Relaxed structures: ZrTe

In ZrTe, a fraction x of the Te atoms was replaced by Se. Every composition used one cell of 8 atoms with 4 of these sites, and the atoms and the lattice relaxed.

ZrTe (P4/nmm), relaxed in r2SCAN+D3(BJ) (our DFT code):
{"group": "P4/nmm", "origin": 2, "cell": {"a": 3.783, "c": 7.005}, "sites": [["Te", "2c", 0.25, 0.25, 0.3024], ["Zr", "2c", 0.25, 0.25, 0.8697]]}

ZrTe (P4/nmm), relaxed in vdW-DF3-opt1 (Quantum ESPRESSO):
{"group": "P4/nmm", "origin": 2, "cell": {"a": 3.772, "c": 6.883}, "sites": [["Te", "2c", 0.25, 0.25, 0.3075], ["Zr", "2c", 0.25, 0.25, 0.8674]]}

ZrTe (P4/nmm), relaxed in r2SCAN+D3(BJ)-ATM (our DFT code):
{"group": "P4/nmm", "origin": 2, "cell": {"a": 3.787, "c": 7.076}, "sites": [["Te", "2c", 0.25, 0.25, 0.6999], ["Zr", "2c", 0.25, 0.25, 0.1286]]}

Zr4Te3Se (I4mm), relaxed in r2SCAN+D3(BJ) (our DFT code):
{"group": "I4mm", "cell": {"a": 5.29, "c": 13.75}, "sites": [["Se", "2a", 0, 0, 0.1133], ["Te", "2a", 0, 0, 0.5919], ["Te", "4b", 0, 0.5, 0.4039], ["Zr", "2a", 0, 0, 0.3146], ["Zr", "2a", 0, 0, 0.8133], ["Zr", "4b", 0, 0.5, 0.1795]]}

Zr4Te3Se (I4mm), relaxed in rVV10 (our DFT code):
{"group": "I4mm", "cell": {"a": 5.336, "c": 14.254}, "sites": [["Se", "2a", 0, 0, 0.1144], ["Te", "2a", 0, 0, 0.5924], ["Te", "4b", 0, 0.5, 0.4024], ["Zr", "2a", 0, 0, 0.312], ["Zr", "2a", 0, 0, 0.8103], ["Zr", "4b", 0, 0.5, 0.183]]}

Zr4Te3Se (I4mm), relaxed in vdW-DF3-opt1 (Quantum ESPRESSO):
{"group": "I4mm", "cell": {"a": 5.276, "c": 13.511}, "sites": [["Se", "2a", 0, 0, 0.1114], ["Te", "2a", 0, 0, 0.5895], ["Te", "4b", 0, 0.5, 0.4068], ["Zr", "2a", 0, 0, 0.3156], ["Zr", "2a", 0, 0, 0.8146], ["Zr", "4b", 0, 0.5, 0.1777]]}

Zr4Te3Se (I4mm), relaxed in LDA (VASP):
{"group": "I4mm", "cell": {"a": 5.232, "c": 13.157}, "sites": [["Se", "2a", 0, 0, 0.1089], ["Te", "2a", 0, 0, 0.5875], ["Te", "4b", 0, 0.5, 0.4096], ["Zr", "2a", 0, 0, 0.3174], ["Zr", "2a", 0, 0, 0.8166], ["Zr", "4b", 0, 0.5, 0.1751]]}

Zr4Te3Se (I4mm), relaxed in r2SCAN+D3(BJ)-ATM (our DFT code):
{"group": "I4mm", "cell": {"a": 5.295, "c": 13.892}, "sites": [["Se", "2a", 0, 0, 0.1146], ["Te", "2a", 0, 0, 0.5929], ["Te", "4b", 0, 0.5, 0.4026], ["Zr", "2a", 0, 0, 0.3139], ["Zr", "2a", 0, 0, 0.8125], ["Zr", "4b", 0, 0.5, 0.1805]]}

Zr4Te3Se (I4mm), relaxed in HSE06+D3(BJ) (our DFT code):
{"group": "I4mm", "cell": {"a": 5.208, "c": 12.894}, "sites": [["Se", "2a", 0, 0, 0.1044], ["Te", "2a", 0, 0, 0.5852], ["Te", "4b", 0, 0.5, 0.4135], ["Zr", "2a", 0, 0, 0.3183], ["Zr", "2a", 0, 0, 0.8187], ["Zr", "4b", 0, 0.5, 0.1732]]}

Zr2TeSe (Imma), relaxed in r2SCAN+D3(BJ) (our DFT code):
{"group": "Imma", "cell": {"a": 5.202, "b": 5.24, "c": 13.753}, "sites": [["Se", "4e", 0, 0.25, 0.3851], ["Te", "4e", 0, 0.25, 0.9099], ["Zr", "4e", 0, 0.25, 0.1813], ["Zr", "4e", 0, 0.25, 0.6835]]}

Zr2TeSe (Imma), relaxed in rVV10 (our DFT code):
{"group": "Imma", "cell": {"a": 5.249, "b": 5.285, "c": 14.239}, "sites": [["Se", "4e", 0, 0.25, 0.3839], ["Te", "4e", 0, 0.25, 0.9094], ["Zr", "4e", 0, 0.25, 0.184], ["Zr", "4e", 0, 0.25, 0.6865]]}

Zr2TeSe (Imma), relaxed in vdW-DF3-opt1 (Quantum ESPRESSO):
{"group": "Imma", "cell": {"a": 5.185, "b": 5.223, "c": 13.554}, "sites": [["Se", "4e", 0, 0.25, 0.6135], ["Te", "4e", 0, 0.25, 0.0876], ["Zr", "4e", 0, 0.25, 0.3176], ["Zr", "4e", 0, 0.25, 0.8197]]}

Zr2TeSe (Imma), relaxed in LDA (VASP):
{"group": "Imma", "cell": {"a": 5.145, "b": 5.18, "c": 13.186}, "sites": [["Se", "4e", 0, 0.25, 0.3896], ["Te", "4e", 0, 0.25, 0.9146], ["Zr", "4e", 0, 0.25, 0.1784], ["Zr", "4e", 0, 0.25, 0.6802]]}

Zr2TeSe (Imma), relaxed in r2SCAN+D3(BJ)-ATM (our DFT code):
{"group": "Imma", "cell": {"a": 5.205, "b": 5.242, "c": 13.942}, "sites": [["Se", "4e", 0, 0.25, 0.3832], ["Te", "4e", 0, 0.25, 0.9086], ["Zr", "4e", 0, 0.25, 0.1823], ["Zr", "4e", 0, 0.25, 0.6848]]}

Zr2TeSe (Imma), relaxed in HSE06+D3(BJ) (our DFT code):
{"group": "Imma", "cell": {"a": 5.137, "b": 5.169, "c": 12.777}, "sites": [["Se", "4e", 0, 0.25, 0.3966], ["Te", "4e", 0, 0.25, 0.9172], ["Zr", "4e", 0, 0.25, 0.1768], ["Zr", "4e", 0, 0.25, 0.6765]]}

Zr4TeSe3 (I4mm), relaxed in r2SCAN+D3(BJ) (our DFT code):
{"group": "I4mm", "cell": {"a": 5.171, "c": 13.085}, "sites": [["Se", "2a", 0, 0, 0.3927], ["Se", "4b", 0, 0.5, 0.1035], ["Te", "2a", 0, 0, 0.9173], ["Zr", "2a", 0, 0, 0.1724], ["Zr", "2a", 0, 0, 0.6732], ["Zr", "4b", 0, 0.5, 0.3186]]}

Zr4TeSe3 (I4mm), relaxed in rVV10 (our DFT code):
{"group": "I4mm", "cell": {"a": 5.223, "c": 13.512}, "sites": [["Se", "2a", 0, 0, 0.3911], ["Se", "4b", 0, 0.5, 0.1039], ["Te", "2a", 0, 0, 0.9172], ["Zr", "2a", 0, 0, 0.175], ["Zr", "2a", 0, 0, 0.6762], ["Zr", "4b", 0, 0.5, 0.3163]]}

Zr4TeSe3 (I4mm), relaxed in vdW-DF3-opt1 (Quantum ESPRESSO):
{"group": "I4mm", "cell": {"a": 5.157, "c": 12.892}, "sites": [["Se", "2a", 0, 0, 0.3955], ["Se", "4b", 0, 0.5, 0.102], ["Te", "2a", 0, 0, 0.9195], ["Zr", "2a", 0, 0, 0.1711], ["Zr", "2a", 0, 0, 0.6706], ["Zr", "4b", 0, 0.5, 0.3197]]}

Zr4TeSe3 (I4mm), relaxed in LDA (VASP):
{"group": "I4mm", "cell": {"a": 5.114, "c": 12.63}, "sites": [["Se", "2a", 0, 0, 0.3993], ["Se", "4b", 0, 0.5, 0.0999], ["Te", "2a", 0, 0, 0.9205], ["Zr", "2a", 0, 0, 0.17], ["Zr", "2a", 0, 0, 0.6683], ["Zr", "4b", 0, 0.5, 0.321]]}

Zr4TeSe3 (I4mm), relaxed in r2SCAN+D3(BJ)-ATM (our DFT code):
{"group": "I4mm", "cell": {"a": 5.176, "c": 13.202}, "sites": [["Se", "2a", 0, 0, 0.391], ["Se", "4b", 0, 0.5, 0.1045], ["Te", "2a", 0, 0, 0.9167], ["Zr", "2a", 0, 0, 0.173], ["Zr", "2a", 0, 0, 0.6744], ["Zr", "4b", 0, 0.5, 0.3179]]}

Zr4TeSe3 (I4mm), relaxed in HSE06+D3(BJ) (our DFT code):
{"group": "I4mm", "cell": {"a": 5.094, "c": 12.408}, "sites": [["Se", "2a", 0, 0, 0.4054], ["Se", "4b", 0, 0.5, 0.0965], ["Te", "2a", 0, 0, 0.9216], ["Zr", "2a", 0, 0, 0.169], ["Zr", "2a", 0, 0, 0.6652], ["Zr", "4b", 0, 0.5, 0.323]]}

ZrSe (P4/nmm), relaxed in r2SCAN+D3(BJ) (our DFT code):
{"group": "P4/nmm", "origin": 2, "cell": {"a": 3.638, "c": 6.109}, "sites": [["Se", "2c", 0.25, 0.25, 0.311], ["Zr", "2c", 0.25, 0.25, 0.839]]}

ZrSe (P4/nmm), relaxed in rVV10 (our DFT code):
{"group": "P4/nmm", "origin": 2, "cell": {"a": 3.669, "c": 6.361}, "sites": [["Se", "2c", 0.25, 0.25, 0.3083], ["Zr", "2c", 0.25, 0.25, 0.847]]}

ZrSe (P4/nmm), relaxed in vdW-DF3-opt1 (Quantum ESPRESSO):
{"group": "P4/nmm", "origin": 2, "cell": {"a": 3.634, "c": 6.01}, "sites": [["Se", "2c", 0.25, 0.25, 0.3149], ["Zr", "2c", 0.25, 0.25, 0.835]]}

ZrSe (P4/nmm), relaxed in r2SCAN+D3(BJ)-ATM (our DFT code):
{"group": "P4/nmm", "origin": 2, "cell": {"a": 3.641, "c": 6.147}, "sites": [["Se", "2c", 0.25, 0.25, 0.3095], ["Zr", "2c", 0.25, 0.25, 0.8403]]}

ZrSe (P4/nmm), relaxed in HSE06+D3(BJ) (our DFT code):
{"group": "P4/nmm", "origin": 2, "cell": {"a": 3.584, "c": 5.899}, "sites": [["Se", "2c", 0.25, 0.25, 0.6783], ["Zr", "2c", 0.25, 0.25, 0.1673]]}
